CaScIn6 (P4/mmm)

The starting structure is a calculated one from the Alexandria database (agm005768115).

Method
VASP relaxed the cell in r2SCAN, with PBE PAW potentials (Ca_sv, Sc_sv, In_d), a 450 eV cutoff, Gaussian smearing of 0.1 eV. That geometry also served for the hybrid HSE06 (VASP). A copy was also relaxed with PBEsol (VASP) and the machine-learned potential PET-OMat-S.

Computing times, on virtual CPUs of a shared Intel Xeon server
Method | k-points | One run
r2SCAN (VASP) | 8×8×4 | not given
r2SCAN (GPAW) | 8×8×4 | 2.9 min on 8 CPUs
PBEsol (VASP) | 8×8×4 | not given
TPSS (VASP) | 8×8×4 | not given
HSE06 (VASP) | 8×8×4 | not given
PET-OMat-S | n/a | under 1 s on 1 CPU
One run is the wall time to compute the 8-atom cell from scratch, at fixed geometry with those k-points, plus any analysis of its bands, orbitals and charges, which differs between methods. HSE06 (VASP) takes its exact exchange from every second k-point along each axis.

HSE06 tends to make a metal's bands too wide and its moments too large, so a GGA is often nearer to measurement. The density of states is a broadened average over interpolated bands, and can be 20% or more from the value at the Fermi level itself.

Properties
Property | r2SCAN | HSE06 | PBEsol | PET-OMat-S
Formation energy (eV/atom) | −0.402 | n/a | −0.365 | −0.328
Volume per atom (Å³) | 24.13 | n/a | 23.39 | 25.14
Bulk modulus (GPa) | n/a | n/a | n/a | 44
Density of states at E_F (states/eV per atom) | 0.50 | 0.43 | 0.53 | n/a

It has no band gap in r2SCAN, and the states at the Fermi level are mainly In p, Sc d and In s. It has none in HSE06 either.

Stability
At 0 K, PET-OMat-S finds no imaginary vibration in a supercell of 32 atoms.

Structure
The crystal is tetragonal, P4/mmm (No. 123), with a = 4.584 Å, c = 9.187 Å. Its sites are Ca 1a (0, 0, 0); Sc 1b (0, 0, 1/2); In 1c (1/2, 1/2, 0), 1d (1/2, 1/2, 1/2), 4i (0, 1/2, 0.259).